Crystal record: TaMoCo4 (F-43m)

TaMoCo4 was derived from TaNbCo4 (F-43m; itself made from NbCo2 by substitution) by replacing Nb by Mo.

Method
We optimised the atoms and lattice with plane-wave PBE in VASP, keeping the symmetry. For comparison we relaxed it with the machine-learned potential MACE-MPA-0.

Computing times, on virtual CPUs of a shared server
Method | k-points | One run
PBE (VASP) | 9×9×9 | 3.4 min on 1 CPU
MACE-MPA-0 | n/a | under 1 s on 1 CPU
One run is the wall time to compute the 6-atom cell from scratch, at fixed geometry with those k-points, plus any analysis of its bands, orbitals and charges, which differs between methods.

The density of states is a broadened average over interpolated bands, and can be 20% or more from the value at the Fermi level itself. Bulk TaMoCo4 was computed with parallel spins. At its relaxed geometry under PBE, one antiparallel start ends within 15 meV per magnetic atom, so the true order is left open.

Structure
data_TaMoCo4
_symmetry_space_group_name_H-M 'F-43m'
_symmetry_Int_Tables_number 216
_cell_length_a 6.664
_cell_length_b 6.664
_cell_length_c 6.664
_cell_angle_alpha 90
_cell_angle_beta 90
_cell_angle_gamma 90
loop_
_atom_site_label
_atom_site_fract_x
_atom_site_fract_y
_atom_site_fract_z
Co1 0.1253 0.1253 0.3747
Mo1 0 0 0
Ta1 0.25 0.25 0.75

Properties
Formation energy (eV/atom): PBE gives −0.085, MACE-MPA-0 gives −0.091
Spin moment per atom (μB): PBE gives 0.27
Volume per atom (Å³): PBE gives 12.33, MACE-MPA-0 gives 12.40
Bulk modulus (GPa): MACE-MPA-0 gives 218
Density of states at E_F (states/eV per atom): PBE gives 1.78

It has no band gap in PBE, and the states at the Fermi level are mainly Co d.

Stability
At 0 K, MACE-MPA-0 finds no imaginary vibration in a supercell of 48 atoms.